Relaxed structures: EuHgPb

In EuHgPb, every Eu atom was replaced by Y, La or Lu. Each began in the structure of EuHgPb, and the atoms and the lattice relaxed within its symmetry.

EuHgPb (P63mc), spin-polarized, relaxed in PBEsol (our DFT code):
{"group": "P6_3mc", "cell": {"a": 4.976, "c": 7.777}, "sites": [["Eu", "2a", 0, 0, 0.0009], ["Hg", "2b", "1/3", "2/3", 0.192], ["Pb", "2b", "1/3", "2/3", 0.7845]]}

EuHgPb (P63mc), spin-polarized, relaxed in r2SCAN (VASP):
{"group": "P6_3mc", "cell": {"a": 5.016, "c": 8.004}, "sites": [["Eu", "2a", 0, 0, 0.0011], ["Hg", "2b", "1/3", "2/3", 0.1901], ["Pb", "2b", "1/3", "2/3", 0.7862]]}

EuHgPb (P63mc), spin-polarized, relaxed in HISS (our DFT code):
{"group": "P6_3mc", "cell": {"a": 5.024, "c": 8.105}, "sites": [["Eu", "2a", 0, 0, 0.4976], ["Hg", "2b", "1/3", "2/3", 0.1925], ["Pb", "2b", "1/3", "2/3", 0.7872]]}

EuHgPb (P63mc), spin-polarized, relaxed in HSE06 (our DFT code):
{"group": "P6_3mc", "cell": {"a": 5.046, "c": 8.105}, "sites": [["Eu", "2a", 0, 0, 0.4982], ["Hg", "2b", "1/3", "2/3", 0.1927], ["Pb", "2b", "1/3", "2/3", 0.7865]]}

YHgPb (P63mc), unstable to distortion according to a learned potential, relaxed in r2SCAN (VASP):
{"group": "P6_3mc", "cell": {"a": 5.093, "c": 7.091}, "sites": [["Hg", "2b", "1/3", "2/3", 0.2073], ["Pb", "2b", "1/3", "2/3", 0.7638], ["Y", "2a", 0, 0, 0.0063]]}

YHgPb (P63mc), unstable to distortion according to a learned potential, relaxed in HISS (our DFT code):
{"group": "P6_3mc", "cell": {"a": 5.058, "c": 7.134}, "sites": [["Hg", "2b", "1/3", "2/3", 0.209], ["Pb", "2b", "1/3", "2/3", 0.7642], ["Y", "2a", 0, 0, 0.0042]]}

YHgPb (P63mc), unstable to distortion according to a learned potential, relaxed in HSE06 (our DFT code):
{"group": "P6_3mc", "cell": {"a": 5.077, "c": 7.12}, "sites": [["Hg", "2b", "1/3", "2/3", 0.2101], ["Pb", "2b", "1/3", "2/3", 0.7632], ["Y", "2a", 0, 0, 0.0041]]}

LaHgPb (P63mc), relaxed in HISS (our DFT code):
{"group": "P6_3mc", "cell": {"a": 5.139, "c": 7.583}, "sites": [["Hg", "2b", "1/3", "2/3", 0.2102], ["La", "2a", 0, 0, 0.0016], ["Pb", "2b", "1/3", "2/3", 0.7656]]}

LaHgPb (P63mc), relaxed in HSE06 (our DFT code):
{"group": "P6_3mc", "cell": {"a": 5.16, "c": 7.54}, "sites": [["Hg", "2b", "1/3", "2/3", 0.2099], ["La", "2a", 0, 0, 0.0017], ["Pb", "2b", "1/3", "2/3", 0.7658]]}

LuHgPb (P63/mmc), unstable to distortion according to a learned potential, relaxed in r2SCAN (VASP) (doubtful: the cell's symmetry or starting geometry may have kept it from a lower structure):
{"group": "P6_3/mmc", "cell": {"a": 5.135, "c": 6.678}, "sites": [["Hg", "2d", "1/3", "2/3", 0.75], ["Lu", "2a", 0, 0, 0], ["Pb", "2c", "1/3", "2/3", 0.25]]}

LuHgPb (P63/mmc), unstable to distortion according to a learned potential, relaxed in HISS (our DFT code) (doubtful: the cell's symmetry or starting geometry may have kept it from a lower structure):
{"group": "P6_3/mmc", "cell": {"a": 5.068, "c": 6.863}, "sites": [["Hg", "2d", "1/3", "2/3", 0.75], ["Lu", "2a", 0, 0, 0], ["Pb", "2c", "1/3", "2/3", 0.25]]}

LuHgPb (P63/mmc), unstable to distortion according to a learned potential, relaxed in HSE06 (our DFT code) (doubtful: the cell's symmetry or starting geometry may have kept it from a lower structure):
{"group": "P6_3/mmc", "cell": {"a": 5.115, "c": 6.8}, "sites": [["Hg", "2d", "1/3", "2/3", 0.75], ["Lu", "2a", 0, 0, 0], ["Pb", "2c", "1/3", "2/3", 0.25]]}

LaHgPb (P63mc), held on the lattice of EuHgPb, relaxed in PBEsol (our DFT code):
{"group": "P6_3mc", "cell": {"a": 4.976, "c": 7.777}, "sites": [["Hg", "2b", "1/3", "2/3", 0.2027], ["La", "2a", 0, 0, 0.0048], ["Pb", "2b", "1/3", "2/3", 0.7699]]}

LaHgPb (P63mc), held on the lattice of EuHgPb, relaxed in r2SCAN (VASP):
{"group": "P6_3mc", "cell": {"a": 5.017, "c": 8.005}, "sites": [["Hg", "2b", "1/3", "2/3", 0.1985], ["La", "2a", 0, 0, 0.0078], ["Pb", "2b", "1/3", "2/3", 0.771]]}

LaHgPb (P63mc), held on the lattice of EuHgPb, relaxed in HISS (our DFT code):
{"group": "P6_3mc", "cell": {"a": 5.024, "c": 8.103}, "sites": [["Hg", "2b", "1/3", "2/3", 0.2089], ["La", "2a", 0, 0, 0.007], ["Pb", "2b", "1/3", "2/3", 0.7615]]}

LaHgPb (P63mc), held on the lattice of EuHgPb, relaxed in HSE06 (our DFT code):
{"group": "P6_3mc", "cell": {"a": 5.046, "c": 8.103}, "sites": [["Hg", "2b", "1/3", "2/3", 0.2015], ["La", "2a", 0, 0, 0.0094], ["Pb", "2b", "1/3", "2/3", 0.7665]]}
